Relaxed structures: Fe3N

In Fe3N, every Fe atom was replaced by V, Mn or Co. Each began in the structure of Fe3N, and the atoms and the lattice relaxed within its symmetry.

Fe3N (P6322), spin-polarized, relaxed in optB86b-vdW (VASP):
{"group": "P6_322", "cell": {"a": 4.614, "c": 4.285}, "sites": [["Fe", "6g", 0, 0.3239, 0], ["N", "2c", "1/3", "2/3", 0.25]]}

Fe3N (P6322), spin-polarized, relaxed in rMS-RPBEl (VASP):
{"group": "P6_322", "cell": {"a": 4.665, "c": 4.28}, "sites": [["Fe", "6g", 0, 0.3225, 0], ["N", "2c", "1/3", "2/3", 0.25]]}

Fe3N (P6322), spin-polarized, relaxed in r2SCAN+rVV10 (our DFT code):
{"group": "P6_322", "cell": {"a": 4.66, "c": 4.275}, "sites": [["Fe", "6g", 0, 0.3244, 0], ["N", "2c", "1/3", "2/3", 0.25]]}

Fe3N (P6322), spin-polarized, relaxed in LDA (CP2K):
{"group": "P6_322", "cell": {"a": 4.538, "c": 4.222}, "sites": [["Fe", "6g", 0, 0.3255, 0], ["N", "2c", "1/3", "2/3", 0.25]]}

V3N (P6322), unstable to distortion according to a learned potential, relaxed in optB86b-vdW (VASP):
{"group": "P6_322", "cell": {"a": 4.792, "c": 4.555}, "sites": [["N", "2c", "1/3", "2/3", 0.25], ["V", "6g", 0, 0.3339, 0]]}

V3N (P6322), unstable to distortion according to a learned potential, relaxed in rMS-RPBEl (VASP):
{"group": "P6_322", "cell": {"a": 4.796, "c": 4.596}, "sites": [["N", "2c", "1/3", "2/3", 0.25], ["V", "6g", 0, 0.3308, 0]]}

V3N (P6322), unstable to distortion according to a learned potential, relaxed in r2SCAN+rVV10 (our DFT code):
{"group": "P6_322", "cell": {"a": 4.785, "c": 4.549}, "sites": [["N", "2c", "1/3", "2/3", 0.25], ["V", "6g", 0, 0.3347, 0]]}

V3N (P6322), unstable to distortion according to a learned potential, relaxed in HSE06 (our DFT code):
{"group": "P6_322", "cell": {"a": 4.723, "c": 4.578}, "sites": [["N", "2c", "1/3", "2/3", 0.25], ["V", "6g", 0, 0.3327, 0]]}

Mn3N (P6322), spin-polarized, not the ground state, relaxed in optB86b-vdW (VASP):
{"group": "P6_322", "cell": {"a": 4.544, "c": 4.285}, "sites": [["Mn", "6g", 0, 0.3177, 0], ["N", "2c", "1/3", "2/3", 0.25]]}

Mn3N (P6322), spin-polarized, not the ground state, relaxed in rMS-RPBEl (VASP):
{"group": "P6_322", "cell": {"a": 4.809, "c": 4.521}, "sites": [["Mn", "6g", 0, 0.3362, 0], ["N", "2c", "1/3", "2/3", 0.25]]}

Mn3N (P6322), spin-polarized, not the ground state, relaxed in r2SCAN+rVV10 (our DFT code):
{"group": "P6_322", "cell": {"a": 4.833, "c": 4.504}, "sites": [["Mn", "6g", 0, 0.3383, 0], ["N", "2c", "1/3", "2/3", 0.25]]}

Co3N (P6322), spin-polarized, relaxed in optB86b-vdW (VASP):
{"group": "P6_322", "cell": {"a": 4.496, "c": 4.3}, "sites": [["Co", "6g", 0, 0.3239, 0], ["N", "2c", "1/3", "2/3", 0.25]]}

Co3N (P6322), spin-polarized, relaxed in rMS-RPBEl (VASP):
{"group": "P6_322", "cell": {"a": 4.536, "c": 4.281}, "sites": [["Co", "6g", 0, 0.3206, 0], ["N", "2c", "1/3", "2/3", 0.25]]}

Co3N (P6322), spin-polarized, relaxed in r2SCAN+rVV10 (our DFT code):
{"group": "P6_322", "cell": {"a": 4.52, "c": 4.262}, "sites": [["Co", "6g", 0, 0.3236, 0], ["N", "2c", "1/3", "2/3", 0.25]]}

Co3N (P6322), spin-polarized, relaxed in LDA (CP2K):
{"group": "P6_322", "cell": {"a": 4.434, "c": 4.238}, "sites": [["Co", "6g", 0, 0.3248, 0], ["N", "2c", "1/3", "2/3", 0.25]]}

V3N (P6322), held on the lattice of Fe3N, relaxed in r2SCAN (our DFT code):
{"group": "P6_322", "cell": {"a": 4.676, "c": 4.289}, "sites": [["N", "2c", "1/3", "2/3", 0.25], ["V", "6g", 0, 0.3284, 0]]}

V3N (P6322), held on the lattice of Fe3N, relaxed in PBEsol (our DFT code):
{"group": "P6_322", "cell": {"a": 4.566, "c": 4.258}, "sites": [["N", "2c", "1/3", "2/3", 0.25], ["V", "6g", 0, 0.3248, 0]]}

V3N (P6322), held on the lattice of Fe3N, relaxed in optB86b-vdW (VASP):
{"group": "P6_322", "cell": {"a": 4.614, "c": 4.285}, "sites": [["N", "2c", "1/3", "2/3", 0.25], ["V", "6g", 0, 0.3243, 0]]}

V3N (P6322), held on the lattice of Fe3N, relaxed in rMS-RPBEl (VASP):
{"group": "P6_322", "cell": {"a": 4.665, "c": 4.279}, "sites": [["N", "2c", "1/3", "2/3", 0.25], ["V", "6g", 0, 0.325, 0]]}

V3N (P6322), held on the lattice of Fe3N, relaxed in r2SCAN+rVV10 (our DFT code):
{"group": "P6_322", "cell": {"a": 4.66, "c": 4.278}, "sites": [["N", "2c", "1/3", "2/3", 0.25], ["V", "6g", 0, 0.3276, 0]]}

V3N (P6322), held on the lattice of Fe3N, relaxed in HSE06 (our DFT code):
{"group": "P6_322", "cell": {"a": 4.796, "c": 4.534}, "sites": [["N", "2c", "1/3", "2/3", 0.25], ["V", "6g", 0, 0.3422, 0]]}
